Relaxed structures: Sr2ScPt4Ga3

In Sr2ScPt4Ga3, every Sc atom was replaced by Ti, Er or Hf. Each began in the structure of Sr2ScPt4Ga3, and the atoms and the lattice relaxed within its symmetry.

Sr2ScPt4Ga3 (P-4m2), relaxed in PBEsol (VASP):
{"group": "P-4m2", "cell": {"a": 4.193, "c": 11.244}, "sites": [["Ga", "1b", 0.5, 0.5, 0], ["Ga", "2g", 0, 0.5, 0.6278], ["Pt", "1c", 0.5, 0.5, 0.5], ["Pt", "1d", 0, 0, 0.5], ["Pt", "2g", 0, 0.5, 0.8557], ["Sc", "1a", 0, 0, 0], ["Sr", "2g", 0, 0.5, 0.261]]}

Sr2ScPt4Ga3 (P-4m2), relaxed in LDA (GPAW):
{"group": "P-4m2", "cell": {"a": 4.152, "c": 11.154}, "sites": [["Ga", "1b", 0.5, 0.5, 0], ["Ga", "2g", 0, 0.5, 0.6285], ["Pt", "1c", 0.5, 0.5, 0.5], ["Pt", "1d", 0, 0, 0.5], ["Pt", "2g", 0, 0.5, 0.8562], ["Sc", "1a", 0, 0, 0], ["Sr", "2g", 0, 0.5, 0.2604]]}

Sr2ScPt4Ga3 (P-4m2), relaxed in r2SCAN (VASP):
{"group": "P-4m2", "cell": {"a": 4.258, "c": 11.188}, "sites": [["Ga", "1b", 0.5, 0.5, 0], ["Ga", "2g", 0, 0.5, 0.6251], ["Pt", "1c", 0.5, 0.5, 0.5], ["Pt", "1d", 0, 0, 0.5], ["Pt", "2g", 0, 0.5, 0.8558], ["Sc", "1a", 0, 0, 0], ["Sr", "2g", 0, 0.5, 0.2626]]}

Sr2TiPt4Ga3 (P-4m2), relaxed in r2SCAN (VASP):
{"group": "P-4m2", "cell": {"a": 4.214, "c": 11.09}, "sites": [["Ga", "1b", 0.5, 0.5, 0], ["Ga", "2g", 0, 0.5, 0.6294], ["Pt", "1c", 0.5, 0.5, 0.5], ["Pt", "1d", 0, 0, 0.5], ["Pt", "2g", 0, 0.5, 0.8633], ["Sr", "2g", 0, 0.5, 0.2565], ["Ti", "1a", 0, 0, 0]]}

Sr2HfPt4Ga3 (P-4m2), relaxed in LDA (GPAW):
{"group": "P-4m2", "cell": {"a": 4.161, "c": 11.151}, "sites": [["Ga", "1b", 0.5, 0.5, 0], ["Ga", "2g", 0, 0.5, 0.6286], ["Hf", "1a", 0, 0, 0], ["Pt", "1c", 0.5, 0.5, 0.5], ["Pt", "1d", 0, 0, 0.5], ["Pt", "2g", 0, 0.5, 0.8558], ["Sr", "2g", 0, 0.5, 0.2614]]}

Sr2HfPt4Ga3 (P-4m2), relaxed in r2SCAN (VASP):
{"group": "P-4m2", "cell": {"a": 4.314, "c": 10.967}, "sites": [["Ga", "1b", 0.5, 0.5, 0], ["Ga", "2g", 0, 0.5, 0.6226], ["Hf", "1a", 0, 0, 0], ["Pt", "1c", 0.5, 0.5, 0.5], ["Pt", "1d", 0, 0, 0.5], ["Pt", "2g", 0, 0.5, 0.8579], ["Sr", "2g", 0, 0.5, 0.2652]]}
